Relaxed structures: Li4NiHg2Sn

In Li4NiHg2Sn, one Ni atom in 4 was replaced by Co or Cu. All runs used one cell of 32 atoms, in which the atoms and the lattice relaxed.

Li4NiHg2Sn (R3m), relaxed in PBEsol (VASP):
{"group": "R3m", "cell": {"a": 4.459, "c": 22.413}, "sites": [["Hg", "3a", 0, 0, 0.015], ["Hg", "3a", 0, 0, 0.6212], ["Li", "3a", 0, 0, 0.2434], ["Li", "3a", 0, 0, 0.369], ["Li", "3a", 0, 0, 0.7545], ["Li", "3a", 0, 0, 0.8758], ["Ni", "3a", 0, 0, 0.1316], ["Sn", "3a", 0, 0, 0.4894]]}

Co substituting for Ni in Li4NiHg2Sn (R3m), 1 in 4, spin-polarized, relaxed in PBEsol (VASP):
{"group": "R3m", "cell": {"a": 8.906, "c": 22.446}, "sites": [["Co", "3a", 0, 0, 0.6317], ["Hg", "3a", 0, 0, 0.1215], ["Hg", "3a", 0, 0, 0.5167], ["Hg", "9b", 0.001, 0.5005, 0.5147], ["Hg", "9b", 0.0024, 0.5012, 0.1212], ["Li", "3a", 0, 0, 0.2544], ["Li", "3a", 0, 0, 0.3753], ["Li", "3a", 0, 0, 0.7453], ["Li", "3a", 0, 0, 0.8701], ["Li", "9b", 0.0004, 0.5002, 0.869], ["Li", "9b", 0.0012, 0.5006, 0.3756], ["Li", "9b", 0.0012, 0.5006, 0.7433], ["Li", "9b", 0.1677, 0.3353, 0.5875], ["Ni", "9b", 0.0001, 0.5001, 0.6313], ["Sn", "3a", 0, 0, 0.9899], ["Sn", "9b", 0.168, 0.336, 0.3225]]}

Cu substituting for Ni in Li4NiHg2Sn (R3m), 1 in 4, relaxed in PBEsol (VASP):
{"group": "R3m", "cell": {"a": 8.939, "c": 22.456}, "sites": [["Cu", "3a", 0, 0, 0.6264], ["Hg", "3a", 0, 0, 0.1201], ["Hg", "3a", 0, 0, 0.5077], ["Hg", "9b", 0.1687, 0.3375, 0.8496], ["Hg", "9b", 0.1706, 0.3412, 0.4549], ["Li", "3a", 0, 0, 0.2541], ["Li", "3a", 0, 0, 0.3756], ["Li", "3a", 0, 0, 0.7395], ["Li", "3a", 0, 0, 0.8657], ["Li", "9b", 0.1681, 0.3361, 0.5878], ["Li", "9b", 0.169, 0.338, 0.0783], ["Li", "9b", 0.1691, 0.3382, 0.2036], ["Li", "9b", 0.1691, 0.3383, 0.7101], ["Ni", "9b", 0, 0.5, 0.6327], ["Sn", "3a", 0, 0, 0.9881], ["Sn", "9b", 0.0062, 0.5031, 0.9906]]}
